Relaxed structures: TiTaNb2Co8

In TiTaNb2Co8, every Co atom was replaced by Ni, Ru or Ir. Each began in the structure of TiTaNb2Co8, and the atoms and the lattice relaxed within its symmetry.

TiTaNb2Ni8 (R3m), relaxed in PBEsol (VASP):
{"group": "R3m", "cell": {"a": 4.713, "c": 23.194}, "sites": [["Nb", "3a", 0, 0, 0.5051], ["Nb", "3a", 0, 0, 0.6299], ["Ni", "3a", 0, 0, 0.3124], ["Ni", "3a", 0, 0, 0.8125], ["Ni", "9b", 0.0015, 0.5008, 0.0629], ["Ni", "9b", 0.167, 0.334, 0.8954], ["Ta", "3a", 0, 0, 0.1206], ["Ti", "3a", 0, 0, 0.9948]]}

TiTaNb2Ru8 (R3m), unstable to distortion according to a learned potential, relaxed in PBEsol (VASP):
{"group": "R3m", "cell": {"a": 5.037, "c": 24.671}, "sites": [["Nb", "3a", 0, 0, 0.5006], ["Nb", "3a", 0, 0, 0.6255], ["Ru", "3a", 0, 0, 0.3127], ["Ru", "3a", 0, 0, 0.8126], ["Ru", "9b", 0.0001, 0.5, 0.5625], ["Ru", "9b", 0.0006, 0.5003, 0.0624], ["Ta", "3a", 0, 0, 0.1245], ["Ti", "3a", 0, 0, 0.9993]]}

TiTaNb2Ir8 (R3m), unstable to distortion according to a learned potential, relaxed in PBEsol (VASP):
{"group": "R3m", "cell": {"a": 5.107, "c": 25.199}, "sites": [["Ir", "3a", 0, 0, 0.1875], ["Ir", "3a", 0, 0, 0.6875], ["Ir", "9b", 0.0026, 0.5013, 0.4382], ["Ir", "9b", 0.1683, 0.3365, 0.2703], ["Nb", "3a", 0, 0, 0.3645], ["Nb", "3a", 0, 0, 0.4897], ["Ta", "3a", 0, 0, 0.8837], ["Ti", "3a", 0, 0, 0.0115]]}

TiTaNb2Ir8 (R3m), held on the lattice of TiTaNb2Co8, relaxed in r2SCAN (VASP):
{"group": "R3m", "cell": {"a": 4.7, "c": 23.035}, "sites": [["Ir", "3a", 0, 0, 0.3126], ["Ir", "3a", 0, 0, 0.8125], ["Ir", "9b", 0.0002, 0.5001, 0.0622], ["Ir", "9b", 0.0003, 0.5002, 0.5628], ["Nb", "3a", 0, 0, 0.5008], ["Nb", "3a", 0, 0, 0.6258], ["Ta", "3a", 0, 0, 0.1243], ["Ti", "3a", 0, 0, 0.999]]}

TiTaNb2Ir8 (R3m), held on the lattice of TiTaNb2Co8, relaxed in PBEsol (VASP):
{"group": "R3m", "cell": {"a": 4.676, "c": 22.918}, "sites": [["Ir", "3a", 0, 0, 0.3126], ["Ir", "3a", 0, 0, 0.8125], ["Ir", "9b", 0.0001, 0.5001, 0.0621], ["Ir", "9b", 0.0004, 0.5002, 0.5629], ["Nb", "3a", 0, 0, 0.5007], ["Nb", "3a", 0, 0, 0.6257], ["Ta", "3a", 0, 0, 0.1243], ["Ti", "3a", 0, 0, 0.9991]]}
